Relaxed structures: K2B2Se7

One point defect at a time was put into K2B2Se7: B vacancy; Se vacancy (site 3 of 4); B-on-Se antisite (site 3 of 4). The perfect cell has 44 atoms. Its lattice was held, and the atoms relaxed.

K2B2Se7 (P-1), relaxed in HSE06:
{"group": "P-1", "cell": {"a": 7.236, "b": 8.714, "c": 11.28, "alpha": 88.29, "beta": 71.29, "gamma": 65.47}, "sites": [["B", "2i", 0.0082, 0.3824, 0.1503], ["B", "2i", 0.0409, 0.1176, 0.3497], ["K", "2i", 0.3002, 0.8191, 0.0249], ["K", "2i", 0.3558, 0.3191, 0.5249], ["Se", "2i", 0.0142, 0.3775, 0.8348], ["Se", "2i", 0.0874, 0.7419, 0.4788], ["Se", "2i", 0.1745, 0.8919, 0.7276], ["Se", "2i", 0.1919, 0.2419, 0.9788], ["Se", "2i", 0.2064, 0.25, 0.25], ["Se", "2i", 0.2735, 0.8775, 0.3348], ["Se", "2i", 0.294, 0.6081, 0.7724]]}

K2B2Se7 (P-1), relaxed in PBEsol:
{"group": "P-1", "cell": {"a": 7.07, "b": 8.47, "c": 11.143, "alpha": 89.67, "beta": 71.5, "gamma": 65.33}, "sites": [["B", "2i", 0.0023, 0.3874, 0.153], ["B", "2i", 0.0428, 0.1126, 0.3469], ["K", "2i", 0.3022, 0.8139, 0.022], ["K", "2i", 0.362, 0.3137, 0.522], ["Se", "2i", 0.0223, 0.3653, 0.8287], ["Se", "2i", 0.0881, 0.7345, 0.4804], ["Se", "2i", 0.1757, 0.8991, 0.7324], ["Se", "2i", 0.1971, 0.2345, 0.9804], ["Se", "2i", 0.2109, 0.2499, 0.2499], ["Se", "2i", 0.2836, 0.8653, 0.3288], ["Se", "2i", 0.3072, 0.6009, 0.7676]]}

A neutral B vacancy in K2B2Se7 (P-1), 44-atom cell, spin-polarized, relaxed in HSE06:
43
Lattice="7.9267 -3.6181 -0.1361 1.4629 3.6181 10.5835 -7.9267 -10.8543 0.1361" pbc="T T T"
K 1.465 -8.855 0.142
Se 2.259 -4.998 0.17
K 1.366 -1.565 0.23
Se -6.032 -8.679 0.307
B -2.837 -9.231 1.598
B 5.257 -5.633 1.58
Se 3.36 -6.408 1.714
Se -4.721 -9.983 1.805
Se -2.795 -7.362 2.432
Se 5.262 -3.764 2.423
Se -1.633 -10.555 2.617
Se -1.423 -3.314 2.705
Se -0.481 -7.364 2.869
Se -0.345 -0.12 2.962
Se 1.449 -9.985 3.473
Se 1.632 -2.689 3.617
B -0.44 -9.248 3.666
B -0.277 -1.994 3.788
Se 2.705 -8.671 5.008
K 3.274 -5.291 4.987
K -4.722 -8.803 5.136
Se 2.852 -1.285 5.105
K 6.153 -2.083 5.442
Se -1.314 -9.472 5.496
K -1.787 -5.626 5.589
Se -1.161 -2.226 5.602
B 1.834 -8.879 6.843
Se -0.061 -8.146 7.025
B 2.029 -1.454 6.951
Se 0.08 -0.866 7.121
Se -6.048 -7.126 7.792
Se 4.333 -3.882 7.812
Se 2.106 -3.307 7.829
Se 3.015 -7.556 7.877
Se 3.022 0.002 7.961
Se -3.735 -7.121 8.238
Se -1.828 -4.474 8.864
Se 5.35 -1.113 9.043
B -3.708 -5.246 9.052
Se 7.302 -2.106 10.215
K -0.112 -9.35 10.282
Se -0.526 -5.808 10.342
K -0.171 -1.896 10.354

A neutral B vacancy in K2B2Se7 (P-1), 44-atom cell, spin-polarized, relaxed in PBEsol:
43
Lattice="7.6973 -3.535 -0.0175 1.5759 3.535 10.4495 -7.6973 -10.605 0.0175" pbc="T T T"
K 1.501 -8.626 0.134
Se -5.93 -8.466 0.194
Se 2.098 -4.872 0.186
K 1.335 -1.509 0.229
B -2.767 -9.002 1.552
B 5.094 -5.485 1.662
Se -4.644 -9.762 1.76
Se 3.196 -6.255 1.802
Se -2.734 -7.142 2.399
Se -1.553 -10.343 2.546
Se 5.098 -3.621 2.507
Se -1.352 -3.26 2.658
Se -0.385 -7.14 2.765
Se -0.247 -0.055 2.86
Se 1.539 -9.758 3.368
Se 1.722 -2.628 3.517
B -0.343 -9.022 3.565
B -0.179 -1.924 3.699
K -4.562 -8.582 4.998
Se 2.752 -8.453 4.985
K 3.229 -5.134 5.016
Se 2.924 -1.246 5.073
Se -1.263 -9.274 5.364
K -1.629 -5.513 5.448
Se -1.094 -2.182 5.488
K 6.128 -2.047 5.466
B 1.841 -8.693 6.792
B 2.07 -1.462 6.898
Se -0.051 -7.966 6.981
Se 0.135 -0.849 7.082
Se -5.808 -7.015 7.634
Se 3.035 -7.353 7.799
Se 4.42 -3.85 7.755
Se 2.152 -3.306 7.769
Se 3.049 0.018 7.91
Se -3.462 -7.009 8.016
Se -1.574 -4.354 8.645
B -3.444 -5.136 8.835
Se 5.347 -1.075 8.948
K -0.021 -9.142 10.161
Se -0.298 -5.683 10.19
Se 7.28 -2.088 10.174
K 0.05 -1.908 10.235

A neutral B vacancy in K2B2Se7 (P-1), 44-atom cell, spin-polarized, relaxed in r2SCAN:
43
Lattice="7.8638 -3.5626 -0.0699 1.5391 3.5626 10.5454 -7.8638 -10.6877 0.0699" pbc="T T T"
K 1.491 -8.711 0.136
Se 2.198 -4.925 0.238
K 1.331 -1.527 0.229
Se -6.016 -8.555 0.262
B -2.808 -9.082 1.572
B 5.224 -5.541 1.617
Se -4.688 -9.853 1.778
Se 3.328 -6.343 1.764
Se -2.767 -7.208 2.419
Se 5.218 -3.676 2.49
Se -1.599 -10.421 2.588
Se -1.385 -3.295 2.664
Se -0.429 -7.215 2.823
Se -0.305 -0.08 2.925
Se 1.491 -9.857 3.437
B -0.395 -9.106 3.63
Se 1.677 -2.672 3.566
B -0.231 -1.967 3.747
Se 2.747 -8.542 4.999
K 3.285 -5.196 5.024
K -4.644 -8.656 5.073
Se 2.903 -1.28 5.086
Se -1.286 -9.319 5.463
K -1.737 -5.554 5.522
K 6.179 -2.047 5.492
Se -1.128 -2.208 5.558
B 1.862 -8.744 6.836
B 2.064 -1.458 6.931
Se -0.031 -7.998 7.021
Se 0.115 -0.856 7.107
Se -5.958 -7.048 7.73
Se 4.405 -3.856 7.819
Se 2.148 -3.316 7.812
Se 3.051 -7.409 7.864
Se 3.04 0.023 7.944
Se -3.621 -7.043 8.143
Se -1.721 -4.369 8.783
B -3.597 -5.162 8.97
Se 5.345 -1.04 9.032
Se 7.342 -2.048 10.208
K -0.064 -9.194 10.264
Se -0.405 -5.701 10.277
K 0.016 -1.886 10.324

A neutral Se vacancy (site 3 of 4) in K2B2Se7 (P-1), 44-atom cell, relaxed in HSE06:
43
Lattice="7.9267 -3.6181 -0.1361 1.4629 3.6181 10.5835 -7.9267 -10.8543 0.1361" pbc="T T T"
Se 2.012 -5.06 0.216
K 1.712 -9.021 0.282
K 1.593 -1.602 0.349
Se -4.966 -9.205 0.803
B -2.951 -9.019 1.339
B 5.167 -5.635 1.541
Se 3.282 -6.396 1.721
Se -2.901 -7.191 2.25
Se 5.181 -3.761 2.363
Se -1.992 -10.373 2.655
Se -1.562 -3.322 2.724
Se 7.495 -3.734 2.798
Se -0.625 -7.276 2.91
Se 1.523 -2.736 3.549
Se 1.223 -9.955 3.597
B -0.679 -9.156 3.718
B -0.369 -1.996 3.749
K -4.775 -8.819 4.979
K 3.253 -5.293 5.006
Se 2.815 -1.396 5.029
Se 2.618 -8.756 5.145
K 6.208 -1.985 5.516
Se -1.45 -9.38 5.603
K -1.82 -5.729 5.61
Se -1.212 -2.205 5.586
B 1.969 -1.621 6.869
B 1.85 -9.028 7.039
Se 0.082 -0.867 7.067
Se -0.048 -8.252 7.189
Se 2.014 -3.506 7.66
Se -5.974 -7.313 7.918
Se 3.158 -0.319 7.928
Se 4.32 -3.507 8.145
Se 2.989 -7.817 8.29
Se -3.643 -7.278 8.32
Se -1.734 -4.542 8.736
Se 6.233 -0.868 8.805
B 4.349 -1.635 8.97
B -3.491 -5.444 9.281
Se -0.337 -5.671 10.272
Se 7.507 -2.209 10.301
K 0.125 -2.056 10.261
K 0.073 -9.21 10.435

A neutral Se vacancy (site 3 of 4) in K2B2Se7 (P-1), 44-atom cell, relaxed in PBEsol:
43
Lattice="7.6973 -3.535 -0.0175 1.5759 3.535 10.4495 -7.6973 -10.605 0.0175" pbc="T T T"
Se 1.919 -4.938 0.247
K 1.669 -8.797 0.268
K 1.635 -1.566 0.358
Se -4.927 -8.925 0.705
B -2.919 -8.8 1.277
B 5.034 -5.503 1.635
Se 3.158 -6.272 1.816
Se -2.872 -6.983 2.2
Se 5.045 -3.636 2.469
Se -1.949 -10.178 2.573
Se -1.449 -3.291 2.668
Se -0.554 -7.083 2.796
Se -0.305 -0.08 2.852
Se 1.257 -9.761 3.485
Se 1.644 -2.694 3.487
B -0.629 -8.951 3.618
B -0.245 -1.952 3.675
K -4.64 -8.607 4.866
K 3.216 -5.188 5.041
Se 2.892 -1.349 5.038
Se 2.636 -8.562 5.08
Se -1.43 -9.177 5.486
K -1.699 -5.607 5.467
Se -1.135 -2.182 5.483
K 6.174 -1.944 5.499
B 2 -1.597 6.847
B 1.842 -8.823 6.954
Se 0.117 -0.841 7.034
Se -0.046 -8.037 7.118
Se 2.049 -3.474 7.649
Se -5.755 -7.176 7.76
Se 3.198 -0.274 7.884
Se 3.02 -7.574 8.13
Se -3.392 -7.127 8.099
Se 4.391 -3.468 8.055
Se -1.489 -4.407 8.522
Se 6.287 -0.821 8.734
B 4.412 -1.605 8.893
B -3.261 -5.289 9.044
Se -0.158 -5.581 10.119
K 0.244 -2.012 10.146
K 0.318 -9.027 10.323
Se 7.531 -2.168 10.286

A neutral Se vacancy (site 3 of 4) in K2B2Se7 (P-1), 44-atom cell, relaxed in r2SCAN:
43
Lattice="7.8638 -3.5626 -0.0699 1.5391 3.5626 10.5454 -7.8638 -10.6877 0.0699" pbc="T T T"
Se 1.983 -5.003 0.247
K 1.679 -8.88 0.278
K 1.62 -1.592 0.351
Se -4.982 -9.029 0.759
B -2.96 -8.867 1.313
B 5.143 -5.556 1.595
Se 3.26 -6.331 1.779
Se -2.893 -7.041 2.241
Se 5.158 -3.676 2.426
Se -1.993 -10.25 2.626
Se -1.511 -3.309 2.704
Se 7.497 -3.651 2.82
Se -0.585 -7.15 2.852
Se 1.583 -2.731 3.531
Se 1.234 -9.848 3.557
B -0.661 -9.027 3.68
B -0.307 -1.972 3.721
K -4.722 -8.689 4.931
Se 2.875 -1.391 5.036
Se 2.643 -8.637 5.114
K 3.283 -5.224 5.053
K -1.782 -5.634 5.54
K 6.231 -1.952 5.515
Se -1.443 -9.223 5.57
Se -1.17 -2.167 5.557
B 2.01 -1.603 6.876
B 1.865 -8.878 7.014
Se 0.125 -0.831 7.065
Se -0.03 -8.084 7.168
Se 2.053 -3.491 7.683
Se -5.896 -7.215 7.86
Se 3.208 -0.289 7.93
Se 4.385 -3.492 8.12
Se 3.032 -7.639 8.23
Se -3.542 -7.175 8.223
Se -1.622 -4.436 8.653
Se 6.295 -0.832 8.8
B 4.413 -1.618 8.962
B -3.393 -5.331 9.18
Se -0.253 -5.592 10.219
K 0.207 -2.018 10.236
Se 7.574 -2.174 10.315
K 0.239 -9.082 10.409

A neutral B-on-Se antisite (site 3 of 4) in K2B2Se7 (P-1), 44-atom cell, spin-polarized, relaxed in HSE06:
44
Lattice="7.9267 -3.6181 -0.1361 1.4629 3.6181 10.5835 -7.9267 -10.8543 0.1361" pbc="T T T"
B -5.607 -9.305 0.098
K 1.419 -8.818 0.202
Se 1.953 -5.097 0.209
K 1.491 -1.714 0.283
B 5.14 -5.61 1.506
B -2.812 -9.181 1.611
Se 3.269 -6.399 1.703
Se -4.816 -9.752 1.753
Se 5.162 -3.735 2.322
Se -2.778 -7.328 2.461
Se -1.624 -10.508 2.639
Se -1.578 -3.299 2.676
Se 7.478 -3.72 2.759
Se -0.463 -7.32 2.917
Se 1.449 -9.958 3.535
Se 1.489 -2.725 3.546
B -0.438 -9.208 3.706
B -0.399 -1.974 3.72
K 3.23 -5.24 4.996
Se 2.763 -1.394 5.047
Se 2.72 -8.642 5.067
K -4.72 -8.815 5.15
Se -1.323 -9.424 5.53
Se -1.269 -2.177 5.55
K 6.183 -1.989 5.468
K -1.777 -5.599 5.635
B 1.829 -8.856 6.888
B 1.894 -1.613 6.877
Se -0.059 -8.113 7.061
Se 0.008 -0.86 7.063
Se 1.857 -10.75 7.668
Se 1.937 -3.494 7.676
Se 3.075 -0.306 7.94
Se 2.974 -7.552 7.989
Se 4.255 -3.492 8.11
Se -3.766 -7.136 8.284
Se 6.155 -0.841 8.776
Se -1.858 -4.424 8.893
B 4.284 -1.63 8.955
B -3.73 -5.236 9.152
K 0.212 -9.245 10.349
Se 7.457 -2.175 10.25
K -0.02 -2.002 10.33
Se -0.534 -5.76 10.351

A neutral B-on-Se antisite (site 3 of 4) in K2B2Se7 (P-1), 44-atom cell, spin-polarized, relaxed in PBEsol:
44
Lattice="7.6973 -3.535 -0.0175 1.5759 3.535 10.4495 -7.6973 -10.605 0.0175" pbc="T T T"
K 1.44 -8.672 0.206
Se 1.841 -4.967 0.222
K 1.498 -1.667 0.279
B -2.741 -8.944 1.571
B 4.975 -5.47 1.589
Se -4.762 -9.492 1.683
Se 3.113 -6.27 1.786
Se -2.707 -7.102 2.429
Se 4.992 -3.599 2.409
Se -1.572 -10.298 2.588
Se -1.503 -3.254 2.623
Se -0.356 -7.115 2.825
Se 7.341 -3.585 2.777
Se 1.515 -9.77 3.446
Se 1.57 -2.676 3.459
B -0.354 -8.994 3.627
B -0.307 -1.912 3.636
K -4.555 -8.619 5.029
Se 2.775 -8.448 5.023
K 3.171 -5.106 5.002
Se 2.815 -1.36 5.033
Se -1.273 -9.215 5.431
Se -1.215 -2.129 5.441
K -1.611 -5.482 5.495
K 6.111 -1.96 5.451
B 1.857 -8.664 6.822
B 1.904 -1.594 6.837
Se -0.021 -7.912 7.016
Se 0.032 -0.82 7.021
Se 1.883 -10.544 7.633
Se 1.935 -3.465 7.653
Se 3.033 -7.327 7.854
Se 3.108 -0.272 7.866
Se 4.29 -3.471 8.014
Se -3.481 -7.003 8.088
Se -1.575 -4.294 8.672
Se 6.189 -0.813 8.682
B -3.454 -5.088 8.919
B 4.326 -1.611 8.86
K 0.347 -9.043 10.237
Se -0.309 -5.646 10.207
Se 7.453 -2.14 10.229
K 0.12 -1.963 10.218
B -3.893 -5.535 10.434

A neutral B-on-Se antisite (site 3 of 4) in K2B2Se7 (P-1), 44-atom cell, spin-polarized, relaxed in r2SCAN:
44
Lattice="7.8638 -3.5626 -0.0699 1.5391 3.5626 10.5454 -7.8638 -10.6877 0.0699" pbc="T T T"
B -5.58 -9.146 0.05
K 1.434 -8.728 0.204
Se 1.915 -5.027 0.229
K 1.487 -1.688 0.276
B -2.789 -9.026 1.592
B 5.098 -5.527 1.55
Se -4.81 -9.588 1.718
Se 3.229 -6.331 1.746
Se 5.118 -3.646 2.377
Se -2.749 -7.17 2.452
Se -1.611 -10.373 2.625
Se -1.548 -3.281 2.652
Se 7.457 -3.63 2.776
Se -0.41 -7.18 2.875
Se 1.477 -9.845 3.51
Se 1.527 -2.711 3.512
B -0.402 -9.068 3.682
B -0.357 -1.943 3.687
K 3.244 -5.155 5.022
Se 2.808 -1.385 5.037
K -4.643 -8.684 5.097
Se 2.764 -8.525 5.053
Se -1.297 -9.265 5.512
Se -1.24 -2.132 5.518
K 6.175 -1.966 5.47
K -1.72 -5.519 5.571
B 1.867 -8.72 6.878
B 1.924 -1.591 6.869
Se -0.017 -7.96 7.059
Se 0.043 -0.818 7.054
Se -5.968 -7.053 7.748
Se 1.96 -3.474 7.686
Se 3.121 -0.274 7.922
Se 3.031 -7.399 7.956
Se 4.302 -3.478 8.082
Se -3.643 -7.055 8.195
Se -1.733 -4.326 8.811
Se 6.206 -0.807 8.757
B 4.336 -1.609 8.935
B -3.61 -5.142 9.07
K 0.288 -9.104 10.324
Se -0.417 -5.668 10.298
Se 7.509 -2.139 10.258
K 0.083 -1.976 10.304
